Computed properties of TaNb2MoW12 (Fmmm)

This crystal was modelled from NbW3 (Immm) by making a 1 + 1 superlattice of Nb and Mo (100) planes, then replacing 50% of the Mo by Ta in an ordered pattern.

We optimised the atoms and lattice with plane-wave r2SCAN in our DFT code, keeping the symmetry. We then ran the hybrid HSE06 (our DFT code) on the result. For comparison we relaxed it with PBEsol (our DFT code).

Computing times, on virtual CPUs of a shared Intel Xeon server
Method | k-points | One run
r2SCAN (our DFT code) | 6×6×6 | 6.3 min on 4 CPUs
r2SCAN (VASP) | 6×6×6 | not given
PBEsol (our DFT code) | 6×6×6 | 3.3 min on 4 CPUs
r2SCAN+SOC (our DFT code) | 6×6×6 | 5.7 min on 6 CPUs
HSE06 (our DFT code) | 6×6×6 | 3.5 min on 16 CPUs
HSE12s (our DFT code) | 6×6×6 | 3.8 min on 16 CPUs
PBEsol+DMFT (w2dynamics) | 6×6×6 | not given
One run is the wall time to compute the 16-atom cell from scratch, at fixed geometry with those k-points, plus any analysis of its bands, orbitals and charges, which differs between methods. DMFT's k-points and times are for primitive cells, which can have fewer atoms, and one run covers its bands and all the iterations of its loop.

HSE06 tends to make a metal's bands too wide and its moments too large, so a GGA is often nearer to measurement. The density of states is a broadened average over interpolated bands, and can be 20% or more from the value at the Fermi level itself. The k-mesh alone can make changes of about 3% in the density of states, so its trend here is hardly resolved.

data_TaNb2MoW12
_symmetry_space_group_name_H-M 'Fmmm'
_symmetry_Int_Tables_number 69
_cell_length_a 6.37
_cell_length_b 9.042
_cell_length_c 18.008
_cell_angle_alpha 90
_cell_angle_beta 90
_cell_angle_gamma 90
loop_
_atom_site_label
_atom_site_fract_x
_atom_site_fract_y
_atom_site_fract_z
Ta1 0 0 0
Mo1 0 0 0.5
Nb1 0.25 0.25 0.25
W1 0 0 0.2506
W2 0.25 0.25 0
W3 0 0.2486 0.1231
W4 0.2512 0 0.1252

Property | Method and value
Formation energy (eV/atom) | r2SCAN gives −0.051, PBEsol gives −0.055
Volume per atom (Å³) | r2SCAN gives 16.20, PBEsol gives 15.95
Bulk modulus (GPa) | PBEsol gives 295
Density of states within 0.4 eV of E_F (states/eV per atom) | r2SCAN gives 0.40, HSE06 gives 0.33, PBEsol gives 0.43
Shear modulus (GPa) | PBEsol gives 132
Debye temperature from elasticity (K) | PBEsol gives 364

It has no band gap in r2SCAN, and the states at the Fermi level are mainly W d. It has none in HSE06 or HSE12s either. Dynamical mean-field theory (PBEsol+DMFT in w2dynamics; U = 3.2 eV and J = 0.53 eV on Mo d; U = 3 eV and J = 0.48 eV on Nb d) describes the paramagnet at 600 K. Such results depend on U and J. The paramagnet is a Fermi liquid. It has a mass enhancement of 1.0 and no large unscreened d moment.

At 0 K, PBEsol finds no imaginary vibration at the zone centre.